NiZnInP (P3m1)

NiZnInP was modelled from NiZnInSb (P3m1; itself made from SnCu by substitution) by replacing Sb by P.

Structure relaxed by PBE in the program VASP. Also run on that structure: r2SCAN (VASP). Relaxed separately: the machine-learned potential SevenNet-0.

Computing times, on virtual CPUs of a shared server
Method | k-points | One run
PBE (VASP) | 10×10×7 | 54 s on 1 CPU
r2SCAN (VASP) | 10×10×7 | 4.9 min on 2 CPUs
SevenNet-0 | n/a | under 1 s on 1 CPU
One run is the wall time to compute the 4-atom cell from scratch, at fixed geometry with those k-points, plus any analysis of its bands, orbitals and charges, which differs between methods.

The cell's proportions changed by 26% as it relaxed. A machine-learned potential finds that this structure, once disturbed, distorts and gains at least 15 meV per atom. The density of states is a broadened average over interpolated bands, and can be 20% or more from the value at the Fermi level itself. The properties listed below are for a state with no moment on Ni. The formation energy's elemental references include orthorhombic P. The Fermi velocity is from interpolated bands, which at times puts it 10 to 20% too low.

data_NiZnInP
_symmetry_space_group_name_H-M 'P3m1'
_symmetry_Int_Tables_number 156
_cell_length_a 3.776
_cell_length_b 3.776
_cell_length_c 5.69
_cell_angle_alpha 90
_cell_angle_beta 90
_cell_angle_gamma 120
loop_
_atom_site_label
_atom_site_fract_x
_atom_site_fract_y
_atom_site_fract_z
Ni1 0 0 0.9352
Zn1 0 0 0.5198
In1 0.3333 0.6667 0.207
P1 0.6667 0.3333 0.8381

Property | PBE | SevenNet-0 | r2SCAN
Formation energy (eV/atom) | −0.119 | −0.187 | n/a
Volume per atom (Å³) | 17.57 | 17.94 | n/a
Density of states at E_F (states/eV per atom) | 0.40 | n/a | 0.36
Highest phonon at Γ (cm⁻¹) | 318 | 356 | n/a
Mean Fermi velocity (10⁵ m/s) | 7.0 | n/a | 7.6

It has no band gap in PBE.

At 0 K, PBE finds no imaginary vibration at the zone centre, though SevenNet-0 finds it unstable against strain.